Relaxed structures: MgCdHgTe3

In MgCdHgTe3, a fraction x of the Hg atoms was replaced by Zn. Every composition used one cell of 12 atoms with 2 of these sites, and the atoms and the lattice relaxed.

MgCdHgTe3 (Imm2), relaxed in LDA (our DFT code):
{"group": "Imm2", "cell": {"a": 4.54, "b": 4.541, "c": 19.101}, "sites": [["Cd", "2a", 0, 0, 0.6673], ["Hg", "2a", 0, 0, 0.9996], ["Mg", "2a", 0, 0, 0.3332], ["Te", "2b", 0, 0.5, 0.0839], ["Te", "2b", 0, 0.5, 0.4148], ["Te", "2b", 0, 0.5, 0.7513]]}

MgCdHgTe3 (started in Imm2), relaxed in PBE (SIESTA):
{"group": "C2", "cell": {"a": 6.562, "b": 19.708, "c": 4.64, "beta": 134.98}, "sites": [["Cd", "2a", 0, 0.332, 0], ["Hg", "2a", 0, 0.0009, 0], ["Mg", "2a", 0, 0.6669, 0], ["Te", "2b", 0, 0.0851, 0.5], ["Te", "2b", 0, 0.4168, 0.5], ["Te", "2b", 0, 0.7482, 0.5]]}

Mg2Cd2ZnHgTe6 (C2), relaxed in PBE (SIESTA):
{"group": "C2", "cell": {"a": 6.487, "b": 19.475, "c": 6.491, "beta": 90.03}, "sites": [["Cd", "2a", 0, 0.6665, 0], ["Cd", "2b", 0, 0.1649, 0.5], ["Hg", "2b", 0, 0.4979, 0.5], ["Mg", "2a", 0, 0.3341, 0], ["Mg", "2b", 0, 0.8364, 0.5], ["Te", "4c", 0.2389, 0.9193, 0.7633], ["Te", "4c", 0.2404, 0.0789, 0.239], ["Te", "4c", 0.2497, 0.752, 0.2535], ["Zn", "2a", 0, 0.9999, 0]]}

MgCdZnTe3 (Imm2), relaxed in LDA (our DFT code):
{"group": "Imm2", "cell": {"a": 4.403, "b": 4.414, "c": 18.91}, "sites": [["Cd", "2b", 0, 0.5, 0.3371], ["Mg", "2b", 0, 0.5, 0.663], ["Te", "2a", 0, 0, 0.0758], ["Te", "2a", 0, 0, 0.4249], ["Te", "2a", 0, 0, 0.7488], ["Zn", "2b", 0, 0.5, 0.0003]]}

MgCdZnTe3 (Imm2), relaxed in PBE (SIESTA):
{"group": "Imm2", "cell": {"a": 4.529, "b": 4.533, "c": 19.335}, "sites": [["Cd", "2b", 0, 0.5, 0.3364], ["Mg", "2b", 0, 0.5, 0.6628], ["Te", "2a", 0, 0, 0.0764], ["Te", "2a", 0, 0, 0.4252], ["Te", "2a", 0, 0, 0.7481], ["Zn", "2b", 0, 0.5, 0.001]]}
